Computed properties of Cu2Bi2HfO4SeS (Cmcm)

This crystal was modelled from Cu2Bi2HfO4Se2 (I4/mmm) by replacing 50% of the Se by S in an ordered pattern.

Method
r2SCAN: meta-GGA DFT (VASP), gave the structure
HSE06: hybrid DFT (VASP), at the r2SCAN geometry
PBEsol: plane-wave DFT (GPAW), relaxed for itself

Computing times, on virtual CPUs of a shared AMD EPYC server
Method | k-points | One run
r2SCAN (VASP) | 4×4×4 | not given
r2SCAN (GPAW) | 4×4×4 | 54 min on 8 CPUs
PBEsol (GPAW) | 4×4×4 | 9.9 min on 8 CPUs
mBJ (VASP) | 4×4×4 | not given
MS1 (VASP) | 4×4×4 | not given
SCAN0 (VASP) | 2×2×2 | not given
HSE06 (VASP) | 2×2×2 | not given
One run is the wall time to compute the 22-atom cell from scratch, at fixed geometry with those k-points, plus any analysis of its bands, orbitals and charges, which differs between methods.

A machine-learned potential finds that this structure, once disturbed, distorts and gains at least 11 meV per atom. Spin-orbit coupling is left out of the properties listed below, though the crystal holds Bi. The formation energy's elemental references include the S8 molecule.

Structure
data_Cu2Bi2HfO4SeS
_symmetry_space_group_name_H-M 'Cmcm'
_symmetry_Int_Tables_number 63
_cell_length_a 5.291
_cell_length_b 23.408
_cell_length_c 5.284
_cell_angle_alpha 90
_cell_angle_beta 90
_cell_angle_gamma 90
loop_
_atom_site_label
_atom_site_fract_x
_atom_site_fract_y
_atom_site_fract_z
O1 0.2506 0.3024 0.0006
Cu1 0.2392 0 0
Se1 0 0.568 0.25
S1 0 0.0657 0.75
Hf1 0 0.2498 0.75
Bi1 0 0.3596 0.25
Bi2 0 0.1409 0.25

Stability
At 0 K, the machine-learned potential SevenNet-l3i5 finds it unstable, with imaginary vibration at the zone centre (down to 117i cm⁻¹).

Properties
Band gap (eV): r2SCAN gives 0.73, HSE06 gives 1.33, PBEsol gives 0.41
Formation energy (eV/atom): r2SCAN gives −1.560, PBEsol gives −1.448
Volume per atom (Å³): r2SCAN gives 14.87, PBEsol gives 14.61
Harmonic-mean electron mass (m_e): r2SCAN gives 0.249

In r2SCAN the gap is indirect. SCAN0 typically makes a semiconductor's gap 0.7 eV too wide. The hybrid SCAN0 in the program VASP disagrees on the band gap, giving 2.24 eV.